Relaxed structures: GaAl3P2Sb2

Films of GaAl3P2Sb2 with (11-20) faces were cut to different thicknesses. Each has the bulk's composition, and bare surfaces. Indices refer to the conventional cell of the ordered crystal (R3m). The in-plane lattice was held at the bulk's, and all atoms relaxed.

The (11-20) surface of GaAl3P2Sb2 (R3m), 4.2 Å film, relaxed in PBE (VASP):
16
Lattice="13.8078 0 0 -1.2481 7.0812 0 0 0 15.0757" pbc="T T F"
Sb 9.404 0.084 6.017
Sb 5.471 2.126 6.022
P 1.686 3.868 6.563
P 11.898 5.437 6.564
Al 7 0.265 7.224
Ga 3.081 2.085 7.224
Al -0.507 3.738 7.366
Al 9.691 5.41 7.351
Al 0.117 0.197 7.71
Al 10.315 1.87 7.724
Al 6.376 3.806 7.851
Ga 2.457 5.626 7.851
P 2.31 0.328 8.512
P 12.522 1.897 8.511
Sb 8.78 3.625 9.059
Sb 4.847 5.666 9.053

The (11-20) surface of GaAl3P2Sb2 (R3m), 6.2 Å film, relaxed in PBE (VASP):
24
Lattice="13.8078 0 0 -1.2481 7.0812 0 0 0 17.1514" pbc="T T F"
Sb 9.605 0.542 6.07
Sb 5.469 2.271 6.056
P 1.728 3.939 6.471
P 12.076 5.71 6.509
Al 7.025 0.23 6.784
Al 9.773 5.529 6.874
Ga 2.968 1.968 6.969
Al -0.529 3.754 7.054
P 2.314 0.279 8.576
Al 10.235 1.477 8.576
P 12.591 2.019 8.576
Al 6.09 3.164 8.576
Sb 8.762 3.729 8.576
Ga 2.155 5.115 8.576
Sb 4.849 5.559 8.576
Al 12.506 6.894 8.576
Al -0.529 3.754 10.097
Ga 2.968 1.968 10.183
Al 9.773 5.529 10.277
Al 7.025 0.23 10.368
P 12.076 5.71 10.643
P 1.728 3.939 10.681
Sb 9.605 0.542 11.081
Sb 5.469 2.271 11.096

The (11-20) surface of GaAl3P2Sb2 (R3m), 8.3 Å film, relaxed in PBE (VASP):
32
Lattice="13.8078 0 0 -1.2481 7.0812 0 0 0 19.227" pbc="T T F"
Sb 9.612 0.537 5.939
Sb 5.416 2.245 5.945
P 1.727 3.936 6.569
P 12.109 5.719 6.572
Al 7.056 0.329 6.821
Al 9.802 5.617 6.94
Ga 3.002 1.999 7.122
Al -0.503 3.79 7.245
Al 6.176 3.33 8.304
Al 10.237 1.581 8.364
Ga 2.232 5.215 8.536
Sb 8.816 3.824 8.602
Sb 4.894 5.656 8.606
Al 12.519 6.958 8.557
P 2.324 0.325 8.677
P 12.585 2.048 8.67
P 1.7 3.866 10.55
Sb 9.44 0.283 10.625
Sb 5.518 2.116 10.621
P 11.961 5.589 10.557
Ga 2.856 1.674 10.692
Al 13.143 3.418 10.67
Al 9.612 5.121 10.863
Al 5.552 6.871 10.923
Al 0.121 0.249 11.982
Ga 2.378 5.539 12.105
Al 10.427 2.076 12.287
Al 6.432 3.869 12.406
P 2.351 0.396 12.658
P 12.733 2.178 12.655
Sb 8.988 4.078 13.288
Sb 4.792 5.785 13.282

The (11-20) surface of GaAl3P2Sb2 (R3m), 10.4 Å film, relaxed in PBE (VASP):
40
Lattice="13.8078 0 0 -1.2481 7.0812 0 0 0 21.3027" pbc="T T F"
Sb 9.644 0.607 5.94
Sb 5.402 2.284 5.955
P 1.746 3.953 6.62
P 12.146 5.761 6.631
Al 7.061 0.355 6.735
Al 9.827 5.662 6.874
Ga 3.009 2.005 7.152
Al -0.481 3.817 7.273
Al 6.166 3.351 8.329
Al 10.266 1.621 8.387
Sb 8.815 3.842 8.466
Sb 4.874 5.665 8.464
Ga 2.217 5.202 8.627
P 2.324 0.32 8.709
P 12.606 2.068 8.694
Al 12.527 6.966 8.651
Sb 9.522 0.376 10.651
Ga 2.858 1.687 10.651
Sb 5.507 2.156 10.651
Al 13.125 3.44 10.651
P 1.7 3.901 10.651
Al 9.634 5.183 10.651
P 12.003 5.649 10.651
Al 5.643 6.964 10.651
P 2.324 0.32 12.594
P 12.606 2.068 12.609
Ga 2.217 5.202 12.676
Al 12.527 6.966 12.652
Sb 8.815 3.842 12.837
Sb 4.874 5.665 12.839
Al 10.266 1.621 12.916
Al 6.166 3.351 12.973
Al -0.481 3.817 14.029
Ga 3.009 2.005 14.15
Al 9.827 5.662 14.429
Al 7.061 0.355 14.568
P 1.746 3.953 14.683
P 12.146 5.761 14.672
Sb 5.402 2.284 15.348
Sb 9.644 0.607 15.363
